Relaxed structures: HfZrAs4

Films of HfZrAs4 with (100) faces were cut to different thicknesses. Each has the bulk's composition, and bare surfaces. Indices refer to the conventional cell of the ordered crystal (Pmn21). The in-plane lattice was held at the bulk's, and all atoms relaxed.

The (100) surface of HfZrAs4 (Pmn21), 3.7 Å film, relaxed in PBEsol (VASP):
12
Lattice="6.7556 0 0 0 8.9645 0 0 0 14.8303" pbc="T T F"
As 2.995 0.894 6.174
As 3.31 5.837 6.18
As 5.99 2.969 6.425
As 5.921 8.22 6.663
Hf 3.357 3.376 7.01
Zr 5.954 5.597 7.116
Zr 0.802 1.115 7.714
Hf 3.399 7.858 7.82
As 0.835 3.738 8.167
As 0.766 7.452 8.406
As 3.446 1.354 8.65
As 3.76 5.376 8.656

The (100) surface of HfZrAs4 (Pmn21), 5.5 Å film, relaxed in PBEsol (VASP):
18
Lattice="6.7556 0 0 0 8.9645 0 0 0 16.6605" pbc="T T F"
As 2.365 5.138 6.225
As 5.692 8.317 6.225
As 2.59 1.386 6.536
As 5.939 3.096 6.554
Zr 6.466 5.74 6.657
Hf 3.068 7.716 6.718
As 4.291 0.521 8.33
Zr 0.372 1.256 8.33
Hf 3.75 3.212 8.33
As 0.894 3.962 8.33
As 4.232 5.886 8.33
As 0.849 7.542 8.33
Hf 3.068 7.716 9.942
Zr 6.466 5.74 10.003
As 2.59 1.386 10.124
As 5.939 3.096 10.107
As 2.365 5.138 10.436
As 5.692 8.317 10.435

The (100) surface of HfZrAs4 (Pmn21), 7.3 Å film, relaxed in PBEsol (VASP):
24
Lattice="6.7556 0 0 0 8.9645 0 0 0 18.4908" pbc="T T F"
As 2.183 5.021 6.163
As 5.504 8.431 6.164
As 2.46 1.206 6.536
As 5.791 3.276 6.527
Zr 6.477 6.009 6.775
Hf 3.09 7.444 6.856
As 4.201 0.451 8.211
Zr 0.171 1.29 8.166
Hf 3.545 3.19 8.165
As 0.812 4.027 8.177
As 4.44 5.865 8.544
As 1.051 7.576 8.556
As 2.315 1.382 9.946
As 5.705 3.094 9.935
As 2.554 4.934 10.279
Zr 6.585 5.772 10.324
Hf 3.21 7.672 10.326
As 5.944 8.509 10.314
Hf 3.666 2.962 11.635
Zr 0.278 1.527 11.716
As 4.296 5.688 11.955
As 0.964 7.758 11.963
As 4.573 0.538 12.328
As 1.251 3.949 12.327
